Relaxed structures: Fe2Pt3Ni2

In Fe2Pt3Ni2, every Ni atom was replaced by Mn, Co, Cu or Pd. Each began in the structure of Fe2Pt3Ni2, and the atoms and the lattice relaxed within its symmetry.

Fe2Pt3Ni2 (C2/m), spin-polarized, relaxed in PBEsol:
{"group": "C2/m", "cell": {"a": 8.729, "b": 2.678, "c": 7.729, "beta": 94.99}, "sites": [["Fe", "4i", 0.218, 0.5, 0.3591], ["Ni", "4i", 0.074, 0.5, 0.7794], ["Pt", "2c", 0, 0, 0.5], ["Pt", "4i", 0.1414, 0, 0.0813]]}

Fe2Pt3Ni2 (C2/m), spin-polarized, relaxed in r2SCAN:
{"group": "C2/m", "cell": {"a": 8.812, "b": 2.711, "c": 7.767, "beta": 94.69}, "sites": [["Fe", "4i", 0.2178, 0.5, 0.3568], ["Ni", "4i", 0.0743, 0.5, 0.7792], ["Pt", "2c", 0, 0, 0.5], ["Pt", "4i", 0.1408, 0, 0.0809]]}

Fe2Pt3Ni2 (C2/m), spin-polarized, relaxed in HSE06 (doubtful):
{"group": "C2/m", "cell": {"a": 9.003, "b": 2.736, "c": 7.849, "beta": 96.09}, "sites": [["Fe", "4i", 0.219, 0.5, 0.3628], ["Ni", "4i", 0.0727, 0.5, 0.7902], ["Pt", "2c", 0, 0, 0.5], ["Pt", "4i", 0.1455, 0, 0.084]]}

Fe2Pt3Mn2 (C2/m), spin-polarized, not the ground state, relaxed in r2SCAN:
{"group": "C2/m", "cell": {"a": 9.339, "b": 2.799, "c": 7.727, "beta": 94.51}, "sites": [["Fe", "4i", 0.212, 0.5, 0.3731], ["Mn", "4i", 0.0745, 0.5, 0.7935], ["Pt", "2c", 0, 0, 0.5], ["Pt", "4i", 0.1445, 0, 0.0931]]}

Fe2Pt3Mn2 (C2/m), spin-polarized, not the ground state, relaxed in HSE06:
{"group": "C2/m", "cell": {"a": 9.488, "b": 2.859, "c": 7.703, "beta": 93.24}, "sites": [["Fe", "4i", 0.2087, 0.5, 0.3729], ["Mn", "4i", 0.0747, 0.5, 0.7971], ["Pt", "2c", 0, 0, 0.5], ["Pt", "4i", 0.1453, 0, 0.0955]]}

Fe2Pt3Co2 (C2/m), spin-polarized, relaxed in r2SCAN:
{"group": "C2/m", "cell": {"a": 8.881, "b": 2.694, "c": 7.821, "beta": 93.2}, "sites": [["Co", "4i", 0.0797, 0.5, 0.7853], ["Fe", "4i", 0.2201, 0.5, 0.3606], ["Pt", "2c", 0, 0, 0.5], ["Pt", "4i", 0.1403, 0, 0.0853]]}

Fe2Pt3Cu2 (C2/m), spin-polarized, relaxed in r2SCAN:
{"group": "C2/m", "cell": {"a": 8.96, "b": 2.734, "c": 7.773, "beta": 96.01}, "sites": [["Cu", "4i", 0.0715, 0.5, 0.786], ["Fe", "4i", 0.2163, 0.5, 0.3642], ["Pt", "2c", 0, 0, 0.5], ["Pt", "4i", 0.1445, 0, 0.0851]]}

Fe2Pt3Cu2 (C2/m), spin-polarized, relaxed in HSE06:
{"group": "C2/m", "cell": {"a": 8.999, "b": 2.742, "c": 7.866, "beta": 96.46}, "sites": [["Cu", "4i", 0.0698, 0.5, 0.7877], ["Fe", "4i", 0.2158, 0.5, 0.3609], ["Pt", "2c", 0, 0, 0.5], ["Pt", "4i", 0.1455, 0, 0.0842]]}

Fe2Pt3Pd2 (C2/m), spin-polarized, relaxed in r2SCAN:
{"group": "C2/m", "cell": {"a": 9.022, "b": 2.76, "c": 8.173, "beta": 95.02}, "sites": [["Fe", "4i", 0.2129, 0.5, 0.3563], ["Pd", "4i", 0.0746, 0.5, 0.7783], ["Pt", "2c", 0, 0, 0.5], ["Pt", "4i", 0.1436, 0, 0.0788]]}

Fe2Pt3Pd2 (C2/m), spin-polarized, relaxed in HSE06:
{"group": "C2/m", "cell": {"a": 8.94, "b": 2.74, "c": 8.419, "beta": 95.13}, "sites": [["Fe", "4i", 0.2099, 0.5, 0.3469], ["Pd", "4i", 0.0743, 0.5, 0.7775], ["Pt", "2c", 0, 0, 0.5], ["Pt", "4i", 0.1427, 0, 0.0736]]}

Fe2Pt3Pd2 (C2/m), held on the lattice of Fe2Pt3Ni2, spin-polarized, relaxed in PBEsol:
{"group": "C2/m", "cell": {"a": 8.729, "b": 2.678, "c": 7.729, "beta": 94.99}, "sites": [["Fe", "4i", 0.2149, 0.5, 0.3656], ["Pd", "4i", 0.0759, 0.5, 0.78], ["Pt", "2c", 0, 0, 0.5], ["Pt", "4i", 0.1434, 0, 0.0815]]}

Fe2Pt3Pd2 (C2/m), held on the lattice of Fe2Pt3Ni2, spin-polarized, relaxed in r2SCAN:
{"group": "C2/m", "cell": {"a": 8.812, "b": 2.711, "c": 7.767, "beta": 94.68}, "sites": [["Fe", "4i", 0.2143, 0.5, 0.3626], ["Pd", "4i", 0.0764, 0.5, 0.7798], ["Pt", "2c", 0, 0, 0.5], ["Pt", "4i", 0.1431, 0, 0.081]]}

Fe2Pt3Pd2 (C2/m), held on the lattice of Fe2Pt3Ni2, spin-polarized, relaxed in HSE06:
{"group": "C2/m", "cell": {"a": 9.003, "b": 2.736, "c": 7.849, "beta": 96.11}, "sites": [["Fe", "4i", 0.2138, 0.5, 0.3578], ["Pd", "4i", 0.0749, 0.5, 0.78], ["Pt", "2c", 0, 0, 0.5], ["Pt", "4i", 0.1432, 0, 0.0798]]}
